Relaxed structures: NaAlI4

In NaAlI4, one Na atom in 4 was replaced by Mg or K. All runs used one cell of 24 atoms, in which the atoms and the lattice relaxed.

Mg substituting for Na in NaAlI4 (Pnma), 1 in 4, spin-polarized, relaxed in r2SCAN (VASP):
24
Lattice="0 8.2258 0 -0.012 0 8.3272 14.8884 0 -0.0217" pbc="T T T"
Na 5.138 2.056 0.503
I 6.678 6.169 0.814
I 14.353 2.056 0.968
Al 8.95 2.056 1.625
I 2.999 0.021 1.95
I 2.999 4.092 1.95
I 10.441 0.022 2.105
I 10.441 4.091 2.105
Al 1.542 2.056 2.449
I 6.931 2.056 3.15
I 14.085 6.169 3.32
Na 12.645 2.056 3.652
I 0.8 2.056 4.903
Mg 2.267 6.169 4.871
I 7.98 6.169 5.21
Al 13.319 6.169 5.739
I 4.45 4.135 6.199
I 4.45 8.204 6.199
I 11.873 4.126 6.262
I 11.873 8.213 6.262
Al 5.939 6.169 6.702
I 0.48 6.169 7.3
I 8.171 2.056 7.521
Na 9.713 6.169 7.91

Mg substituting for Na in NaAlI4 (Pnma), 1 in 4, spin-polarized, relaxed in PBEsol (VASP):
24
Lattice="0 8.035 0 -0.007 0 8.1255 14.6823 0 -0.0126" pbc="T T T"
Na 5.107 2.009 0.442
I 6.56 6.026 0.826
I 14.154 2.009 0.923
Al 8.835 2.009 1.607
I 2.981 4.049 1.944
I 2.981 8.003 1.944
I 10.323 4.041 2.1
I 10.323 8.012 2.1
Al 1.517 2.009 2.431
I 6.805 2.009 3.119
I 13.929 6.026 3.21
Na 12.476 2.009 3.597
Mg 2.188 6.026 4.57
I 0.789 2.009 4.88
I 7.855 6.026 5.003
Al 13.18 6.026 5.653
I 4.331 0.021 6.018
I 4.331 3.997 6.018
I 11.711 0.023 6.161
I 11.711 3.995 6.161
Al 5.822 6.026 6.51
I 0.55 6.026 7.173
I 8.101 2.009 7.288
Na 9.543 6.026 7.678

K substituting for Na in NaAlI4 (Pnma), 1 in 4, relaxed in r2SCAN (VASP):
24
Lattice="0 8.2374 0 0.0137 0 8.3246 15.2341 0 0.0243" pbc="T T T"
Na 5.364 2.059 0.461
I 6.888 6.178 0.868
I 14.666 2.059 1.047
Al 9.181 2.059 1.652
I 3.031 0.047 1.87
I 3.031 4.072 1.87
I 10.668 0.03 2.156
I 10.668 4.089 2.156
Al 1.543 2.059 2.422
I 7.123 2.059 3.133
I 14.283 6.178 3.413
Na 12.925 2.059 3.731
K 2.331 6.178 4.658
I 0.864 2.059 4.89
I 8.254 6.178 5.257
Al 13.554 6.178 5.858
I 4.763 0.002 6.23
I 4.763 4.117 6.23
I 12.092 4.121 6.307
I 12.092 8.235 6.307
Al 6.206 6.178 6.741
I 0.276 6.178 7.44
I 8.453 2.059 7.54
Na 9.953 6.178 7.95

K substituting for Na in NaAlI4 (Pnma), 1 in 4, relaxed in PBEsol (VASP):
24
Lattice="0 8.0788 0 0.0056 0 8.1664 15.0757 0 0.0092" pbc="T T T"
Na 5.326 2.02 0.482
I 14.481 2.02 0.946
I 6.815 6.059 0.868
Al 9.087 2.02 1.639
I 3.001 0.008 1.787
I 3.001 4.032 1.787
I 10.576 4.045 2.146
I 10.576 8.073 2.146
Al 1.514 2.02 2.337
I 7.042 2.02 3.136
I 14.112 6.059 3.306
Na 12.801 2.02 3.648
K 2.275 6.059 4.583
I 0.848 2.02 4.809
I 8.197 6.059 5.092
Al 13.401 6.059 5.757
I 4.709 0.04 6.06
I 4.709 4 6.06
I 11.94 0.036 6.212
I 11.94 4.004 6.212
Al 6.149 6.059 6.575
I 8.36 2.02 7.366
I 0.278 6.059 7.357
Na 9.84 6.059 7.793
